Relaxed structures: SiO2

The amount of Au in SiO2 was varied, by putting it in place of one Si atom in cells of 72, 36 and 18 atoms. In each cell the atoms and the lattice relaxed.

Au substituting for Si in SiO2 (P3221), 8.33% Au, spin-polarized, relaxed in r2SCAN:
{"group": "C2", "cell": {"a": 11.136, "b": 9.518, "c": 10.398, "beta": 121.26}, "sites": [["Au", "2a", 0, 0.0458, 0], ["O", "4c", 0.012, 0.0554, 0.1929], ["O", "4c", 0.0327, 0.7286, 0.8975], ["O", "4c", 0.0583, 0.5768, 0.702], ["O", "4c", 0.1034, 0.7894, 0.3959], ["O", "4c", 0.1077, 0.3146, 0.801], ["O", "4c", 0.1152, 0.0891, 0.6649], ["O", "4c", 0.1279, 0.2137, 0.4302], ["O", "4c", 0.1327, 0.5251, 0.1042], ["O", "4c", 0.1734, 0.8284, 0.7723], ["O", "4c", 0.1976, 0.0177, 0.0884], ["O", "4c", 0.2001, 0.4146, 0.6274], ["O", "4c", 0.2163, 0.4441, 0.3794], ["Si", "2a", 0, 0.6249, 0], ["Si", "4c", 0.0201, 0.1709, 0.7161], ["Si", "4c", 0.0412, 0.7353, 0.7462], ["Si", "4c", 0.1689, 0.45, 0.7577], ["Si", "4c", 0.2342, 0.97, 0.7393], ["Si", "4c", 0.2362, 0.341, 0.5119]]}

Au substituting for Si in SiO2 (P3221), 8.33% Au, spin-polarized, relaxed in PBEsol:
{"group": "C2", "cell": {"a": 11.229, "b": 9.543, "c": 10.385, "beta": 121.29}, "sites": [["Au", "2a", 0, 0.0487, 0], ["O", "4c", 0.0065, 0.0573, 0.1884], ["O", "4c", 0.0254, 0.723, 0.8917], ["O", "4c", 0.0508, 0.5734, 0.6915], ["O", "4c", 0.1059, 0.7885, 0.4014], ["O", "4c", 0.1131, 0.3175, 0.803], ["O", "4c", 0.1173, 0.0885, 0.6676], ["O", "4c", 0.1246, 0.2136, 0.428], ["O", "4c", 0.1342, 0.5185, 0.0972], ["O", "4c", 0.1687, 0.826, 0.772], ["O", "4c", 0.1999, 0.0328, 0.0967], ["O", "4c", 0.2022, 0.4166, 0.6258], ["O", "4c", 0.214, 0.4421, 0.3734], ["Si", "2a", 0, 0.6192, 0], ["Si", "4c", 0.0249, 0.1753, 0.7186], ["Si", "4c", 0.0366, 0.7304, 0.7413], ["Si", "4c", 0.1716, 0.4552, 0.7574], ["Si", "4c", 0.2336, 0.9663, 0.7436], ["Si", "4c", 0.2348, 0.341, 0.5086]]}

Au substituting for Si in SiO2 (P3221), 16.7% Au, spin-polarized, relaxed in r2SCAN:
18
Lattice="4.7164 0 0 -2.3582 4.3692 -0.1751 0 -0.4544 11.3987" pbc="T T T"
O -0.276 1.811 0.395
O 2.148 2.74 1.067
Si 3.432 1.934 1.653
O 2.676 0.483 2.021
O -0.443 2.399 2.939
Au 2.287 -0.15 3.805
O 1.915 1.67 4.496
O 0.318 3.585 5.414
Si 1.074 2.135 5.782
O -0.21 1.329 6.369
O 2.082 2.258 7.04
Si 3.546 1.853 7.586
O -0.616 3.207 8.253
O 3.54 0.688 8.697
Si 2.642 -0.377 9.504
O 1.181 2.926 10.137
O 1.742 0.407 10.58
Si 1.187 1.761 11.247

Au substituting for Si in SiO2 (P3221), 16.7% Au, spin-polarized, relaxed in PBEsol:
18
Lattice="4.7343 0 0 -2.3671 4.3838 -0.1844 0 -0.4796 11.4141" pbc="T T T"
O -0.281 1.828 0.394
O 2.151 2.761 1.077
Si 3.438 1.938 1.657
O 2.698 0.48 2.017
O -0.455 2.415 2.96
Au 2.334 -0.159 3.81
O 1.912 1.651 4.476
O 0.331 3.587 5.419
Si 1.071 2.129 5.78
O -0.217 1.306 6.359
O 2.086 2.239 7.043
Si 3.558 1.833 7.586
O -0.624 3.195 8.256
O 3.557 0.663 8.702
Si 2.649 -0.398 9.517
O 1.19 2.924 10.149
O 1.743 0.392 10.594
Si 1.191 1.754 11.264
